Triclinic Li4Mn3O6 from first principles

The starting structure is that of Li4Cu3O6 (Cm), with Cu replaced by Mn.

VASP relaxed the atoms and the lattice in PBE+U, with PBE PAW potentials (Li_sv, O, Mn_pv), a 520 eV cutoff, Gaussian smearing of 0.05 eV, U = 3.9 eV on Mn d and 4×4×4 k-points along the computed cell's own vectors. r2SCAN was run once at that geometry, with no U, from the same starting spins. The spins are collinear and spin–orbit coupling is left out, so no moment has an orbital part. An atom's moment is the part within a sphere round it, so the atoms' moments needn't add up to the cell's. In a test, such moments on V to Ni lay typically 0.2 to 0.4 μB from measured ordered moments. In a test, a search of spin orders like the one below ended with antiparallel spins for three in four known antiferromagnets, and with parallel ones for seven in eight ferromagnets.

Computing times, on virtual CPUs of a shared Intel Xeon server
Method | k-points | Work | Runs | Total CPU time
PBE+U (VASP) | 4×4×4 | 1 cell of 26 atoms, relaxed | 11 | 9.2 h
r2SCAN (VASP) | 4×4×4 | 1 cell of 26 atoms, fixed geometry | 1 | 3.3 h
A total includes any relaxation, mostly from another method's geometry, and further runs for band edges, spin states, other properties or references, whose cells and meshes can differ.

The relaxed crystal lies within 0.1 Å of the higher symmetry Cm. In a test of crystals so near a higher symmetry, about one in twenty had stopped over 1 meV per atom short of its minimum. In a metal, r2SCAN tends to overstate moments. The PBE+U formation energy is against the pure elements, each relaxed by the same method but with no U on Mn. It includes the fitted corrections of Wang et al. (2021) that the Materials Project uses: −0.687 eV for each O and −1.668 eV for each Mn. In a test on known compounds, such values lay typically 0.05 eV per atom from measured enthalpies, and over 0.18 in one case of ten. It doesn't show whether the crystal is stable against other compounds.

Net spin moment of the 26-atom cell: PBE+U gives 0.00 μB, r2SCAN gives 0.00 μB
Formation energy: PBE+U gives −2.094 eV/atom
Volume: PBE+U gives 10.64 Å³ per atom

In PBE+U the state given has antiparallel spins that cancel, and no gap or one of under 0.1 eV. Its spins started with sizes of 5 μB on Mn. The crystal was first relaxed from a start with parallel spins, and two other patterns of signs were then tried at that geometry. The lower lay 35 meV per atom of Mn below the first state, so it was relaxed in its turn and is the one given. The first had parallel spins, with a net moment of 26.00 μB for this cell. An order that wasn't tried may lie lower. The relaxation kept the symmetry of the atoms and their starting spins. Any distortions of under 0.02 Å were then averaged out. The crystal started in the space group Cm and ended in P1. That change may belong to this one state at 0 K, and need not be seen in a sample.

The crystal is triclinic (P1). Its 26-atom cell in extended XYZ format, in Å:
26
Lattice="5.0425 -4.4079 -0.4032 5.0323 4.3948 -0.3885 -3.8823 0.0154 6.5456" pbc="T T T"
Li 4.766 -3.021 2.514
Li -0.298 0.012 5.38
Li 4.764 3.01 2.532
Li 4.786 1.436 0.5
Li 4.842 1.41 5.119
Li 4.775 0 2.889
Li 4.787 -1.448 0.5
Li 4.838 -1.41 5.102
O 1.094 1.408 5.129
O -1.582 0.014 3.969
O 3.418 2.732 0.842
O 3.406 1.397 3.703
O 3.395 -0.003 0.847
O 3.407 -1.379 3.695
O 1.168 0.005 2.35
O 1.098 -1.393 5.12
O 6.108 1.6 1.861
O 6.018 0.006 4.462
O 6.114 -1.611 1.866
O 3.415 -2.745 0.848
Mn 2.145 2.92 4.232
Mn 2.299 1.423 1.626
Mn 2.184 0.011 4.334
Mn 2.295 -1.423 1.613
Mn 2.142 -2.899 4.186
Mn 7.478 -0.026 1.233

Spin moments in μB, in the same order of atoms:
PBE+U: 0.00 0.00 0.00 0.00 0.00 0.00 0.00 0.00 −0.01 −0.04 −0.04 0.05 0.01 −0.05 −0.06 −0.01 0.03 −0.01 0.00 −0.01 4.26 3.81 −3.80 −3.82 4.24 −4.54
r2SCAN: 0.00 0.00 0.00 0.00 0.00 0.00 0.00 0.00 −0.01 −0.01 −0.03 0.07 0.01 −0.06 −0.08 −0.01 0.01 0.05 0.03 −0.06 4.08 3.66 −3.64 −3.66 4.07 −4.41